Crystal record: GaAlSb2 (Cm)

This crystal was modelled from GaAlN2 (Cm; itself made from GaN by substitution) by replacing N by Sb.

PBEsol: plane-wave DFT (VASP), gave the structure
HSE06@PBE: hybrid DFT (GPAW), at the PBEsol geometry
PET-MAD-S 1.6: machine-learned potential, relaxed for itself

Computing times, on virtual CPUs of a shared server
Method | k-points | One run
PBEsol (VASP) | 6×6×3 | not given
r2SCAN+D3(BJ) (VASP) | 6×6×3 | not given
HSE06@PBE (GPAW) | 4×4×2 | 14 min on 8 CPUs
PET-MAD-S 1.6 | n/a | under 1 s on 1 CPU
One run is the wall time to compute the 12-atom cell from scratch, at fixed geometry with those k-points, plus any analysis of its bands, orbitals and charges, which differs between methods.

The crystal is monoclinic, Cm (No. 8), with a = 16.110 Å, b = 4.335 Å, c = 10.344 Å, β = 105.9°. Its sites are Sb 2a (0.1813, 0, 0.4877), 2a (0.5692, 0, 0.7621), 2a (0.5127, 0, 0.1539), 2a (0.9027, 0, 0.4308), 2a (0.8471, 0, 0.8183), 2a (0.2360, 0, 0.0981); Al 2a (0.1108, 0, 0.2231), 2a (0.7227, 0, 0.9440), 2a (0.4446, 0, 0.8880); Ga 2a (0.0560, 0, 0.6100), 2a (0.7782, 0, 0.5552), 2a (0.3887, 0, 0.2787). Al has 4 Sb at 2.66 to 2.68 Å; Ga has 4 Sb at 2.64 to 2.66 Å.

At 0 K, PET-MAD-S 1.6 finds no imaginary vibration in a supercell of 48 atoms.

Property | Method and value
Band gap (eV) | PBEsol gives 0.35, HSE06@PBE gives 0.96
Formation energy (eV/atom) | PBEsol gives −0.103, PET-MAD-S 1.6 gives −0.238
Volume per atom (Å³) | PBEsol gives 28.95, PET-MAD-S 1.6 gives 29.22
Bulk modulus (GPa) | PET-MAD-S 1.6 gives 50
Harmonic-mean electron mass (m_e) | PBEsol gives 0.055
Harmonic-mean hole mass (m_e) | PBEsol gives 0.10

In PBEsol the gap is direct; the valence edge is mainly Sb p; the conduction edge is mainly Ga s and Sb s.